Relaxed structures: Y6SbP2S3

In Y6SbP2S3, one S atom in 9 (site 2 of 2) was replaced by C, Cl or Se. All runs used one cell of 36 atoms, in which the atoms and the lattice relaxed.

Y6SbP2S3 (P-1), relaxed in r2SCAN:
{"group": "P-1", "cell": {"a": 4.027, "b": 8.09, "c": 9.003, "alpha": 77.46, "beta": 77.11, "gamma": 89.98}, "sites": [["P", "2i", 0.3321, 0.6642, 0.3354], ["S", "1c", 0, 0.5, 0], ["S", "2i", 0.3349, 0.167, 0.33], ["Sb", "1a", 0, 0, 0], ["Y", "2i", 0.17, 0.5785, 0.6602], ["Y", "2i", 0.1736, 0.0983, 0.6534], ["Y", "2i", 0.4959, 0.7307, 0.0077]]}

Y6SbP2S3 (P-1), relaxed in PBEsol:
{"group": "P-1", "cell": {"a": 3.974, "b": 7.982, "c": 8.878, "alpha": 77.54, "beta": 77.12, "gamma": 89.99}, "sites": [["P", "2i", 0.332, 0.6645, 0.3355], ["S", "1c", 0, 0.5, 0], ["S", "2i", 0.3354, 0.167, 0.3286], ["Sb", "1a", 0, 0, 0], ["Y", "2i", 0.1691, 0.5797, 0.662], ["Y", "2i", 0.1744, 0.0963, 0.6522], ["Y", "2i", 0.4964, 0.7293, 0.0066]]}

Y6SbP2S3 (P-1), relaxed in r2SCAN+D3(BJ):
{"group": "P-1", "cell": {"a": 4.006, "b": 8.044, "c": 8.954, "alpha": 77.49, "beta": 77.11, "gamma": 89.98}, "sites": [["P", "2i", 0.3321, 0.6643, 0.3355], ["S", "1c", 0, 0.5, 0], ["S", "2i", 0.335, 0.167, 0.3296], ["Sb", "1a", 0, 0, 0], ["Y", "2i", 0.1696, 0.5789, 0.6608], ["Y", "2i", 0.1738, 0.0975, 0.6532], ["Y", "2i", 0.4959, 0.7306, 0.0075]]}

Y6SbP2S3 (P-1), relaxed in HSE06:
{"group": "P-1", "cell": {"a": 4.012, "b": 8.061, "c": 8.969, "alpha": 77.49, "beta": 77.11, "gamma": 89.97}, "sites": [["P", "2i", 0.3321, 0.6642, 0.3354], ["S", "1c", 0, 0.5, 0], ["S", "2i", 0.335, 0.1667, 0.3298], ["Sb", "1a", 0, 0, 0], ["Y", "2i", 0.17, 0.5786, 0.6602], ["Y", "2i", 0.1738, 0.0986, 0.6531], ["Y", "2i", 0.4958, 0.7304, 0.0077]]}

Y6SbP2S3 (P-1), relaxed in HSE12s:
{"group": "P-1", "cell": {"a": 4.012, "b": 8.059, "c": 8.968, "alpha": 77.49, "beta": 77.1, "gamma": 89.97}, "sites": [["P", "2i", 0.3321, 0.6642, 0.3354], ["S", "1c", 0, 0.5, 0], ["S", "2i", 0.3349, 0.1669, 0.33], ["Sb", "1a", 0, 0, 0], ["Y", "2i", 0.1699, 0.5786, 0.6603], ["Y", "2i", 0.1737, 0.0982, 0.6533], ["Y", "2i", 0.496, 0.7305, 0.0075]]}

C substituting for S (site 2 of 2) in Y6SbP2S3 (P-1), 1 in 9, relaxed in r2SCAN:
36
Lattice="-1.7972 4.021 7.8337 -8.7502 6.0311 0.0036 -8.7566 -6.0404 0.0065" pbc="T T T"
Sb -17.422 -0.006 0.018
Y -5.887 -2.023 0.771
Y -14.451 -0.005 0.797
Y -5.884 2.018 0.768
C -12.006 -0.007 1.31
S -3.188 1.991 1.328
S -11.933 4.032 1.318
Y -9.499 -0.005 2.006
Y -9.174 -4.028 2.096
Y -9.176 4.018 2.09
P -6.466 -0.006 2.616
P -15.177 2.008 2.64
P -6.423 4.018 2.64
Y -12.448 -1.851 3.163
Y -12.45 1.855 3.171
Y -3.746 -0.007 3.33
S -9.656 -2.015 3.909
S -9.645 2.006 3.909
S -9.654 6.028 3.918
Y -6.798 1.994 4.533
Y -15.56 4.015 4.543
Y -6.797 6.044 4.538
P -4.129 2.009 5.208
P -12.881 3.985 5.19
P -12.892 0.027 5.256
Y -10.161 -0.008 5.719
Y -10.149 4.006 5.731
Y -10.15 8.051 5.726
S -7.351 0.003 6.516
S -16.108 1.997 6.528
S -7.335 4.017 6.529
Y -4.604 4.025 7.062
Y -13.433 2.171 7.283
Y -13.435 5.833 7.294
Sb -10.53 1.998 7.832
Sb -10.529 6.03 7.825

C substituting for S (site 2 of 2) in Y6SbP2S3 (P-1), 1 in 9, relaxed in PBEsol:
36
Lattice="-1.7738 3.9674 7.7342 -8.6304 5.9502 0.0052 -8.6368 -5.9594 0.0075" pbc="T T T"
Sb -17.179 -0.007 0.023
Y -5.792 -1.996 0.748
Y -5.79 1.993 0.748
Y -14.253 -0.005 0.784
C -11.836 -0.008 1.298
S -3.134 1.969 1.313
S -11.759 3.973 1.298
Y -9.352 -0.005 1.992
Y -9.061 -3.973 2.082
Y -9.062 3.963 2.076
P -6.39 -0.006 2.575
P -14.97 1.98 2.606
P -6.337 3.966 2.607
Y -12.271 -1.838 3.135
Y -12.27 1.842 3.132
Y -3.688 -0.008 3.275
S -9.526 -1.984 3.858
S -9.516 1.975 3.859
S -9.525 5.946 3.868
Y -6.725 1.966 4.484
Y -15.365 3.961 4.493
Y -6.723 5.963 4.493
P -4.076 1.979 5.148
P -12.705 3.926 5.124
P -12.717 0.034 5.198
Y -10.006 -0.009 5.639
Y -9.997 3.953 5.649
Y -9.997 7.944 5.642
S -7.261 -0.002 6.438
S -7.246 3.964 6.449
S -15.896 1.976 6.452
Y -4.553 3.972 6.988
Y -13.257 2.135 7.194
Y -13.255 5.765 7.192
Sb -10.385 1.97 7.733
Sb -10.383 5.952 7.724

C substituting for S (site 2 of 2) in Y6SbP2S3 (P-1), 1 in 9, relaxed in HSE06:
36
Lattice="-1.7884 4.0064 7.805 -8.7182 6.0089 0.0013 -8.7258 -6.0198 0.0044" pbc="T T T"
Sb -17.355 -0.008 0.015
Y -5.863 -2.019 0.769
Y -14.396 -0.006 0.793
Y -5.861 2.013 0.764
C -11.963 -0.009 1.302
S -3.174 1.981 1.322
S -11.887 4.018 1.308
Y -9.466 -0.006 1.995
Y -9.142 -4.014 2.087
Y -9.144 4.003 2.08
P -6.447 -0.006 2.603
P -15.123 2 2.627
P -6.401 4.004 2.63
Y -12.403 -1.843 3.149
Y -12.405 1.847 3.155
Y -3.734 -0.009 3.317
S -9.621 -2.008 3.891
S -9.609 1.997 3.892
S -9.62 6.005 3.901
Y -6.773 1.986 4.515
Y -15.505 3.997 4.524
Y -6.771 6.023 4.52
P -12.845 0.029 5.238
P -4.113 2.001 5.189
P -12.833 3.967 5.166
Y -10.124 -0.01 5.693
Y -10.111 3.99 5.706
Y -10.11 8.022 5.7
S -7.324 0.003 6.491
S -16.049 1.988 6.503
S -7.307 4.001 6.505
Y -4.583 4.011 7.036
Y -13.383 2.164 7.256
Y -13.384 5.808 7.265
Sb -10.487 1.989 7.8
Sb -10.486 6.008 7.792

C substituting for S (site 2 of 2) in Y6SbP2S3 (P-1), 1 in 9, relaxed in HSE12s:
36
Lattice="-1.7887 4.0063 7.8046 -8.7177 6.0087 0.0018 -8.7249 -6.0193 0.0047" pbc="T T T"
Sb -17.354 -0.008 0.016
Y -5.863 -2.016 0.767
Y -14.396 -0.006 0.794
Y -5.861 2.011 0.763
C -11.963 -0.009 1.304
S -3.175 1.982 1.322
S -11.888 4.017 1.31
Y -9.466 -0.005 1.994
Y -9.143 -4.014 2.087
Y -9.145 4.003 2.081
P -6.447 -0.006 2.603
P -15.122 2 2.627
P -6.401 4.004 2.63
Y -12.402 -1.844 3.149
Y -12.405 1.847 3.156
Y -3.733 -0.008 3.316
S -9.62 -2.007 3.891
S -9.609 1.997 3.892
S -9.618 6.006 3.902
Y -6.772 1.986 4.515
Y -15.503 3.999 4.523
Y -6.772 6.022 4.522
P -12.843 0.029 5.238
P -4.112 2.001 5.189
P -12.832 3.967 5.166
Y -10.12 -0.01 5.695
Y -10.109 3.991 5.706
Y -10.108 8.022 5.701
S -7.323 0.003 6.491
S -16.047 1.989 6.502
S -7.305 4.001 6.504
Y -4.583 4.01 7.037
Y -13.382 2.164 7.255
Y -13.382 5.809 7.264
Sb -10.488 1.99 7.8
Sb -10.486 6.009 7.792

Cl substituting for S (site 2 of 2) in Y6SbP2S3 (P-1), 1 in 9, relaxed in r2SCAN:
36
Lattice="-1.7958 4.033 7.9073 -8.7859 6.0454 -0.0042 -8.7865 -6.0464 -0.0081" pbc="T T T"
Sb -8.819 -1.999 0.009
Sb -0.046 0.002 0
Sb -8.818 1.997 0.014
Y -5.925 -2.022 0.776
Y -14.803 0.005 0.754
Y -5.923 2.021 0.766
Cl -11.991 0.001 1.307
S -3.2 2.034 1.304
S -11.989 4.01 1.308
Y -9.189 -4.022 2.136
Y -9.191 4.028 2.138
Y -9.035 -0.002 2.188
P -15.22 2.011 2.642
P -6.433 4.035 2.641
P -6.389 0.002 2.666
Y -3.726 -0.005 3.324
Y -12.543 -2.093 3.374
Y -12.55 2.103 3.391
S -9.696 2.012 3.945
S -9.69 -2.009 3.95
S -9.679 6.046 3.954
Y -6.841 2.024 4.573
Y -15.623 4.022 4.575
Y -6.838 6.047 4.562
P -12.91 -0.028 5.19
P -4.13 2.023 5.238
P -12.93 4.051 5.274
Y -10.155 0.007 5.778
Y -10.169 4.031 5.779
Y -10.151 8.055 5.784
S -7.387 -0.002 6.598
S -16.169 2.022 6.59
S -7.398 4.033 6.578
Y -13.446 1.913 7.007
Y -13.451 6.14 7.026
Y -4.692 4.034 7.115

Cl substituting for S (site 2 of 2) in Y6SbP2S3 (P-1), 1 in 9, relaxed in PBEsol:
36
Lattice="-1.7617 3.9796 7.8008 -8.6596 5.9658 -0.0136 -8.6603 -5.967 -0.0169" pbc="T T T"
Sb -8.693 -1.972 0
Sb -0.043 0.002 -0.001
Sb -8.693 1.97 0.004
Y -5.826 -1.994 0.741
Y -14.566 0.004 0.708
Y -5.824 1.993 0.732
Cl -11.797 0.001 1.281
S -3.139 2.002 1.285
S -11.803 3.962 1.28
Y -9.069 -3.97 2.108
Y -9.07 3.975 2.11
Y -8.925 -0.002 2.16
P -6.295 0.002 2.622
P -14.996 1.984 2.589
P -6.335 3.982 2.596
Y -12.339 -2.063 3.302
Y -3.648 -0.003 3.267
Y -12.346 2.07 3.321
S -9.547 -1.986 3.89
S -9.552 1.988 3.884
S -9.536 5.966 3.891
Y -6.758 1.998 4.515
Y -15.415 3.971 4.509
Y -6.754 5.966 4.504
P -12.722 -0.028 5.113
P -4.067 1.996 5.167
P -12.74 3.997 5.193
Y -9.989 0.007 5.681
Y -10.003 3.978 5.68
Y -9.987 7.948 5.687
S -7.288 0.001 6.498
S -15.943 1.991 6.48
S -7.297 3.979 6.483
Y -13.263 1.892 6.922
Y -13.268 6.055 6.941
Y -4.632 3.979 7.035

Cl substituting for S (site 2 of 2) in Y6SbP2S3 (P-1), 1 in 9, relaxed in HSE06:
36
Lattice="-1.7869 4.0185 7.8826 -8.7537 6.0232 -0.0065 -8.7537 -6.0232 -0.0112" pbc="T T T"
Sb -8.788 -1.99 0.007
Sb -0.05 0.002 0
Sb -8.787 1.989 0.012
Y -14.752 0.007 0.75
Y -5.902 -2.012 0.775
Y -5.9 2.013 0.765
Cl -11.949 0.002 1.296
S -3.184 2.027 1.296
S -11.942 3.995 1.298
Y -9.15 -4.005 2.131
Y -9.154 4.013 2.132
Y -8.995 -0.002 2.183
P -15.162 2.005 2.63
P -6.409 4.02 2.631
P -6.36 0.003 2.657
Y -3.709 -0.005 3.313
Y -12.497 -2.086 3.357
Y -12.505 2.099 3.378
S -9.653 -2.001 3.935
S -9.66 2.005 3.929
S -9.642 6.024 3.94
Y -6.811 6.025 4.548
Y -6.814 2.016 4.558
Y -15.564 4.008 4.557
P -12.858 -0.029 5.167
P -4.111 2.017 5.219
P -12.88 4.038 5.256
Y -10.113 0.008 5.756
Y -10.13 4.016 5.755
Y -10.112 8.026 5.762
S -7.361 -0.002 6.58
S -16.11 2.017 6.569
S -7.373 4.018 6.557
Y -13.396 1.906 6.974
Y -13.402 6.119 6.996
Y -4.678 4.019 7.087

Cl substituting for S (site 2 of 2) in Y6SbP2S3 (P-1), 1 in 9, relaxed in HSE12s:
36
Lattice="-1.7851 4.019 7.8794 -8.7508 6.0239 -0.0079 -8.7509 -6.0241 -0.0125" pbc="T T T"
Sb -8.785 -1.991 0.006
Sb -0.049 0.002 -0.001
Sb -8.784 1.99 0.01
Y -14.745 0.006 0.743
Y -5.9 -2.013 0.77
Y -5.899 2.013 0.76
Cl -11.948 0.002 1.296
S -3.185 2.027 1.297
S -11.94 3.996 1.297
Y -9.151 -4.007 2.128
Y -9.154 4.014 2.129
Y -8.997 -0.002 2.18
P -15.156 2.005 2.627
P -6.406 4.021 2.629
P -6.359 0.003 2.655
Y -3.706 -0.005 3.311
Y -12.49 -2.086 3.354
Y -12.497 2.098 3.374
S -9.648 -2.002 3.932
S -9.655 2.006 3.927
S -9.638 6.024 3.937
Y -6.81 6.025 4.545
Y -6.813 2.017 4.555
Y -15.56 4.009 4.553
P -12.854 -0.028 5.163
P -4.109 2.017 5.217
P -12.875 4.038 5.252
Y -10.108 0.008 5.752
Y -10.123 4.017 5.751
Y -10.106 8.027 5.759
S -7.355 -0.002 6.574
S -16.101 2.016 6.561
S -7.367 4.019 6.553
Y -13.39 1.906 6.975
Y -13.396 6.119 6.996
Y -4.674 4.02 7.087

Se substituting for S (site 2 of 2) in Y6SbP2S3 (P-1), 1 in 9, relaxed in r2SCAN:
36
Lattice="-1.806 4.0339 7.9083 -8.7974 6.0469 0.0044 -8.801 -6.0521 0.0022" pbc="T T T"
Sb -8.802 -2.017 0.004
Sb -8.801 2.013 0.007
Y -5.93 -2.017 0.781
Y -14.78 -0.003 0.775
Y -5.929 2.016 0.781
Se -11.983 -0.004 1.32
S -3.207 2.012 1.315
S -12.007 4.033 1.327
Y -9.219 -4.031 2.133
Y -9.216 4.03 2.136
Y -9.144 -0.002 2.154
P -6.428 0 2.664
P -15.258 2.015 2.664
P -6.459 4.03 2.658
Y -3.742 0.002 3.333
Y -12.564 -2.055 3.357
Y -12.563 2.046 3.365
S -9.699 -2.019 3.962
S -9.7 2.014 3.962
S -9.698 6.048 3.959
Y -6.853 2.016 4.579
Y -15.648 4.032 4.583
Y -6.856 6.045 4.574
P -12.95 -0.016 5.243
P -4.149 2.017 5.251
P -12.948 4.04 5.264
Y -10.186 -0.003 5.786
Y -10.185 4.033 5.785
Y -10.184 8.06 5.786
S -7.405 0 6.591
S -16.202 2.012 6.591
S -7.406 4.033 6.589
Y -13.474 1.978 7.096
Y -4.693 4.029 7.128
Y -13.475 6.082 7.103
Sb -1.834 4.034 7.905

Se substituting for S (site 2 of 2) in Y6SbP2S3 (P-1), 1 in 9, relaxed in PBEsol:
36
Lattice="-1.7734 3.9801 7.8046 -8.6737 5.966 -0.0035 -8.6791 -5.9739 -0.005" pbc="T T T"
Sb -8.682 -1.991 -0.003
Sb -8.681 1.984 0
Y -14.561 -0.004 0.736
Y -5.832 1.988 0.75
Y -5.834 -1.991 0.751
Se -11.801 -0.006 1.29
S -3.149 1.984 1.294
S -11.826 3.977 1.3
Y -9.1 -3.98 2.11
Y -9.021 -0.003 2.133
Y -9.096 3.976 2.112
P -6.33 -0.001 2.624
P -15.04 1.986 2.614
P -6.363 3.976 2.615
Y -12.367 -2.032 3.293
Y -3.666 0.001 3.278
Y -12.367 2.018 3.303
S -9.561 -1.994 3.902
S -9.561 1.986 3.903
S -9.558 5.967 3.9
Y -6.771 1.99 4.524
Y -15.444 3.976 4.521
Y -6.774 5.964 4.518
P -12.766 -0.021 5.163
P -4.087 1.991 5.181
P -12.765 3.986 5.19
Y -10.027 -0.005 5.692
Y -10.025 3.978 5.691
Y -10.023 7.952 5.692
S -7.308 0 6.5
S -15.982 1.983 6.492
S -7.309 3.979 6.497
Y -13.294 1.944 7.004
Y -4.637 3.975 7.047
Y -13.295 6.003 7.013
Sb -1.804 3.979 7.801

Se substituting for S (site 2 of 2) in Y6SbP2S3 (P-1), 1 in 9, relaxed in r2SCAN+D3(BJ):
36
Lattice="-1.7922 4.013 7.8634 -8.7476 6.0153 0.0006 -8.7519 -6.0215 -0.0016" pbc="T T T"
Sb -8.753 -2.007 0
Sb -8.752 2.002 0.003
Y -5.894 -2.006 0.767
Y -14.694 -0.003 0.758
Y -5.892 2.005 0.767
Se -11.911 -0.005 1.307
S -3.184 2.001 1.306
S -11.935 4.011 1.314
Y -9.169 -4.011 2.119
Y -9.095 -0.002 2.14
Y -9.166 4.009 2.121
P -6.388 0 2.646
P -15.17 2.004 2.642
P -6.42 4.009 2.639
Y -12.485 -2.045 3.33
Y -3.713 0.002 3.31
Y -12.485 2.035 3.338
S -9.643 -2.009 3.935
S -9.644 2.003 3.936
S -9.641 6.016 3.933
Y -6.821 6.013 4.549
Y -6.819 2.005 4.553
Y -15.565 4.01 4.554
P -12.876 -0.017 5.208
P -4.124 2.007 5.221
P -12.874 4.019 5.231
Y -10.124 -0.004 5.748
Y -10.122 4.011 5.747
Y -10.12 8.018 5.749
S -16.112 2.001 6.547
S -7.365 4.012 6.549
S -7.364 0 6.551
Y -13.398 1.966 7.057
Y -4.667 4.008 7.093
Y -13.399 6.05 7.064
Sb -1.82 4.013 7.861

Se substituting for S (site 2 of 2) in Y6SbP2S3 (P-1), 1 in 9, relaxed in HSE06:
36
Lattice="-1.7968 4.0197 7.8815 -8.7638 6.0242 0.0026 -8.7673 -6.0293 -0.0011" pbc="T T T"
Sb -8.769 -2.009 0.001
Sb -8.768 2.005 0.005
Y -5.906 -2.009 0.779
Y -14.722 -0.002 0.77
Y -5.905 2.008 0.779
Se -11.933 -0.004 1.31
S -3.192 2.005 1.308
S -11.958 4.017 1.317
Y -9.183 -4.015 2.126
Y -9.107 -0.001 2.147
Y -9.18 4.015 2.129
P -6.434 4.016 2.647
P -6.401 0.001 2.653
P -15.2 2.008 2.651
Y -12.515 -2.047 3.341
Y -3.726 0.002 3.321
Y -12.514 2.039 3.349
S -9.66 -2.01 3.945
S -9.662 2.007 3.946
S -9.66 6.026 3.944
Y -6.825 2.009 4.562
Y -15.587 4.018 4.564
Y -6.829 6.023 4.558
P -12.898 -0.016 5.221
P -4.131 2.011 5.232
P -12.897 4.025 5.244
Y -10.144 -0.002 5.761
Y -10.144 4.018 5.761
Y -10.143 8.031 5.762
S -7.377 0.001 6.569
S -16.141 2.005 6.565
S -7.378 4.019 6.566
Y -13.422 1.971 7.066
Y -4.676 4.014 7.101
Y -13.423 6.06 7.073
Sb -1.826 4.019 7.879

Se substituting for S (site 2 of 2) in Y6SbP2S3 (P-1), 1 in 9, relaxed in HSE12s:
36
Lattice="-1.7957 4.02 7.8792 -8.7625 6.025 0.0014 -8.7659 -6.03 -0.0019" pbc="T T T"
Sb -8.768 -2.01 0
Sb -8.767 2.005 0.004
Y -5.905 -2.009 0.775
Y -14.72 -0.002 0.766
Y -5.904 2.008 0.775
Se -11.933 -0.004 1.309
S -3.194 2.005 1.308
S -11.959 4.018 1.317
Y -9.183 -4.016 2.124
Y -9.108 -0.001 2.145
Y -9.181 4.016 2.127
P -15.197 2.008 2.648
P -6.432 4.016 2.646
P -6.4 0.001 2.652
Y -12.511 -2.047 3.339
Y -3.724 0.002 3.319
Y -12.511 2.039 3.347
S -9.658 -2.011 3.944
S -9.659 2.008 3.944
S -9.658 6.026 3.941
Y -6.825 2.009 4.56
Y -15.585 4.018 4.561
Y -6.828 6.024 4.556
P -12.896 -0.016 5.218
P -4.13 2.011 5.231
P -12.894 4.026 5.241
Y -10.14 -0.002 5.759
Y -10.14 4.019 5.759
Y -10.139 8.032 5.76
S -7.373 0.001 6.565
S -16.135 2.005 6.561
S -7.374 4.019 6.563
Y -13.419 1.971 7.066
Y -4.674 4.015 7.101
Y -13.42 6.06 7.073
Sb -1.824 4.02 7.876
